Relaxed structures: CaPbZr2O6

In CaPbZr2O6 at 2.5 GPa, every Zr atom was replaced by Ti or Sn. Each began in the structure of CaPbZr2O6, and the atoms and the lattice relaxed at 2.5 GPa within its symmetry.

CaPbTi2O6 (Pmm2), at 2.5 GPa, relaxed in PBE (VASP):
{"group": "Pmm2", "cell": {"a": 3.763, "b": 7.616, "c": 4.527}, "sites": [["Ca", "1b", 0, 0.5, 0.9096], ["O", "1c", 0.5, 0, 0.5653], ["O", "1d", 0.5, 0.5, 0.582], ["O", "2g", 0, 0.2529, 0.5782], ["O", "2h", 0.5, 0.2795, 0.0785], ["Pb", "1a", 0, 0, 0.9112], ["Ti", "2h", 0.5, 0.258, 0.4662]]}

CaPbSn2O6 (Pmm2), at 2.5 GPa, relaxed in PBE (VASP):
{"group": "Pmm2", "cell": {"a": 4.06, "b": 8.146, "c": 4.157}, "sites": [["Ca", "1b", 0, 0.5, 0.9253], ["O", "1c", 0.5, 0, 0.5747], ["O", "1d", 0.5, 0.5, 0.563], ["O", "2g", 0, 0.252, 0.5729], ["O", "2h", 0.5, 0.2674, 0.0241], ["Pb", "1a", 0, 0, 0.9424], ["Sn", "2h", 0.5, 0.2527, 0.5073]]}
